Tetragonal Sc4TiNi5 from first principles

The starting structure is a calculated one from the Alexandria database (agm003638459).

r2SCAN: meta-GGA DFT (VASP), gave the structure
PBEsol: plane-wave DFT (VASP), relaxed for itself
MACE-MPA-0: machine-learned potential, relaxed for itself
SG4: plane-wave DFT (VASP), relaxed for itself

Computing times, on virtual CPUs of a shared Intel Xeon server
Method | k-points | One run
r2SCAN (VASP) | 11×11×2 | not given
r2SCAN (GPAW) | 11×11×2 | 8.3 min on 8 CPUs
PBEsol (VASP) | 11×11×2 | not given
SG4 (VASP) | 11×11×2 | not given
MACE-MPA-0 | n/a | under 1 s on 1 CPU
One run is the wall time to compute the 10-atom cell from scratch, at fixed geometry with those k-points, plus any analysis of its bands, orbitals and charges, which differs between methods.

The properties listed below are for a state with no moment on Ni. SG4 is a GGA for solids, built on the semiclassical atom's expansion to fourth order. The density of states is a broadened average over interpolated bands, and can be 20% or more from the value at the Fermi level itself.

The crystal is tetragonal (P4/mmm). Its primitive cell in extended XYZ format, in Å:
10
Lattice="3.1022 0 0 0 3.1022 0 0 0 15.7907" pbc="T T T"
Sc 0 0 3.098
Sc 0 0 12.693
Sc 0 0 6.294
Sc 0 0 9.497
Ti 0 0 0
Ni 1.551 1.551 7.895
Ni 1.551 1.551 1.328
Ni 1.551 1.551 14.463
Ni 1.551 1.551 4.691
Ni 1.551 1.551 11.099

Property | r2SCAN | PBEsol | MACE-MPA-0 | SG4
Formation energy (eV/atom) | −0.460 | −0.473 | −0.474 | n/a
Volume per atom (Å³) | 15.20 | 14.83 | 15.54 | 14.93
Bulk modulus (GPa) | n/a | n/a | 112 | n/a
Density of states at E_F (states/eV per atom) | 0.77 | 0.84 | n/a | 0.84

It has no band gap in r2SCAN, and the states at the Fermi level are mainly Ni d and Sc d.

At 0 K, MACE-MPA-0 finds it unstable, with imaginary vibration in a supercell of 40 atoms (down to 38i cm⁻¹).